Relaxed structures: TiV3O8

Shear strain was applied to TiV3O8 between [100] and [010]. The strain is the decrease of the right angle between them, in hundredths of a radian. Indices refer to the conventional cell of the ordered crystal (Pm). Only the atoms relaxed in the strained cells.

TiV3O8 (Pm), spin-polarized, relaxed in r2SCAN (VASP):
{"group": "Pm", "cell": {"a": 5.753, "b": 3.687, "c": 8.871, "beta": 90.67}, "sites": [["O", "1a", 0.0404, 0, 0.0826], ["O", "1a", 0.2811, 0, 0.7869], ["O", "1a", 0.5523, 0, 0.4153], ["O", "1a", 0.7828, 0, 0.7238], ["O", "1b", 0.2258, 0.5, 0.2746], ["O", "1b", 0.446, 0.5, 0.5789], ["O", "1b", 0.7214, 0.5, 0.2205], ["O", "1b", 0.9546, 0.5, 0.9196], ["Ti", "1a", 0.5119, 0, 0.6331], ["V", "1a", 0.0167, 0, 0.8687], ["V", "1b", 0.4859, 0.5, 0.3631], ["V", "1b", 0.981, 0.5, 0.1331]]}

TiV3O8 (Pm), +1.2% shear strain between [100] and [010], spin-polarized, relaxed in r2SCAN (VASP):
12
Lattice="5.7308 0.0343 -0.005 0.0221 3.6851 0 -0.0948 -0.0005 8.8702" pbc="T T T"
O 0.242 3.682 0.735
V 5.606 1.875 1.174
O 4.093 1.868 1.929
O 1.248 1.85 2.457
V 2.746 1.859 3.219
O 3.145 3.7 3.678
O 2.518 1.861 5.137
Ti 2.887 0.019 5.612
O 4.447 0.028 6.396
O 1.588 3.692 6.999
V 0.028 0.001 7.707
O 5.4 1.879 8.149

TiV3O8 (Pm), +1.2% shear strain between [100] and [010], spin-polarized, relaxed in PBEsol (VASP):
12
Lattice="5.8308 0.035 -0.0002 0.0225 3.754 0 -0.0893 -0.0005 8.6385" pbc="T T T"
O 0.073 3.753 0.74
V 5.783 1.911 1.163
O 4.3 1.903 2.065
O 1.401 1.885 2.217
V 2.867 1.893 3.123
O 3.016 3.77 3.543
O 2.693 1.896 5.018
Ti 2.887 0.019 5.481
O 4.441 0.028 6.333
O 1.52 3.761 6.725
V -0.029 0 7.502
O 5.632 1.912 7.918

TiV3O8 (Pm), +2.4% shear strain between [100] and [010], spin-polarized, relaxed in r2SCAN (VASP):
12
Lattice="5.7308 0.0687 -0.005 0.0443 3.6851 0 -0.0948 -0.001 8.8702" pbc="T T T"
O 0.263 3.681 0.735
V 5.615 1.909 1.174
O 4.103 1.893 1.929
O 1.257 1.857 2.457
V 2.756 1.874 3.22
O 3.165 3.714 3.678
O 2.529 1.88 5.137
Ti 2.889 0.038 5.613
O 4.45 0.056 6.394
O 1.613 3.699 7.001
V 0.029 0.001 7.706
O 5.411 1.914 8.149

TiV3O8 (Pm), +2.4% shear strain between [100] and [010], spin-polarized, relaxed in PBEsol (VASP):
12
Lattice="5.8308 0.07 -0.0002 0.045 3.754 0 -0.0893 -0.0011 8.6385" pbc="T T T"
O 0.095 3.752 0.74
V 5.794 1.945 1.163
O 4.312 1.928 2.065
O 1.412 1.893 2.217
V 2.879 1.909 3.123
O 3.039 3.786 3.543
O 2.704 1.914 5.018
Ti 2.887 0.038 5.481
O 4.441 0.055 6.333
O 1.543 3.768 6.725
V -0.029 0.001 7.502
O 5.643 1.947 7.918

TiV3O8 (Pm), +3.6% shear strain between [100] and [010], spin-polarized, relaxed in r2SCAN (VASP):
12
Lattice="5.7308 0.103 -0.005 0.0664 3.6851 -0.0001 -0.0948 -0.0016 8.8702" pbc="T T T"
O 0.287 3.677 0.735
V 5.628 1.941 1.174
O 4.116 1.917 1.929
O 1.27 1.864 2.457
V 2.768 1.891 3.219
O 3.19 3.73 3.679
O 2.538 1.899 5.136
Ti 2.887 0.058 5.612
O 4.448 0.085 6.394
O 1.633 3.706 6.999
V 0.028 0.002 7.707
O 5.421 1.95 8.149

TiV3O8 (Pm), +3.6% shear strain between [100] and [010], spin-polarized, relaxed in PBEsol (VASP):
12
Lattice="5.8308 0.105 -0.0002 0.0676 3.754 0 -0.0893 -0.0016 8.6385" pbc="T T T"
O 0.118 3.751 0.74
V 5.806 1.979 1.163
O 4.323 1.953 2.065
O 1.424 1.902 2.217
V 2.89 1.925 3.123
O 3.061 3.802 3.544
O 2.715 1.933 5.018
Ti 2.887 0.057 5.481
O 4.441 0.083 6.333
O 1.565 3.775 6.725
V -0.029 0.001 7.502
O 5.654 1.982 7.919
